Relaxed structures: Rh3Pb2Se2

In Rh3Pb2Se2, every Rh atom was replaced by In or Ir. Each began in the structure of Rh3Pb2Se2, and the atoms and the lattice relaxed within its symmetry.

Rh3Pb2Se2 (R-3m), relaxed in PBE (CP2K):
{"group": "R-3m", "cell": {"a": 5.871, "c": 14.865}, "sites": [["Pb", "3a", 0, 0, 0], ["Pb", "3b", 0, 0, 0.5], ["Rh", "9e", 0, 0.5, 0], ["Se", "6c", 0, 0, 0.2132]]}

In3Pb2Se2 (R-3m), unstable to distortion according to a learned potential, relaxed in PBE (CP2K):
{"group": "R-3m", "cell": {"a": 6.512, "c": 16.637}, "sites": [["In", "9e", 0, 0.5, 0], ["Pb", "3a", 0, 0, 0], ["Pb", "3b", 0, 0, 0.5], ["Se", "6c", 0, 0, 0.1854]]}

Ir3Pb2Se2 (R-3m), relaxed in PBE (CP2K):
{"group": "R-3m", "cell": {"a": 5.872, "c": 15.024}, "sites": [["Ir", "9e", 0, 0.5, 0], ["Pb", "3a", 0, 0, 0], ["Pb", "3b", 0, 0, 0.5], ["Se", "6c", 0, 0, 0.2143]]}
